Relaxed structures: Pt3Ni3Pb2

In Pt3Ni3Pb2, every Pb atom was replaced by P, As or Sn. Each began in the structure of Pt3Ni3Pb2, and the atoms and the lattice relaxed within its symmetry.

Pt3Ni3Sn2 (P-4m2), held on the lattice of Pt3Ni3Pb2, relaxed in PBEsol (Quantum ESPRESSO):
{"group": "P-4m2", "cell": {"a": 3.909, "c": 7.91}, "sites": [["Ni", "1c", 0.5, 0.5, 0.5], ["Ni", "2g", 0, 0.5, 0.7447], ["Pt", "1b", 0.5, 0.5, 0], ["Pt", "2g", 0, 0.5, 0.2616], ["Sn", "1a", 0, 0, 0], ["Sn", "1d", 0, 0, 0.5]]}
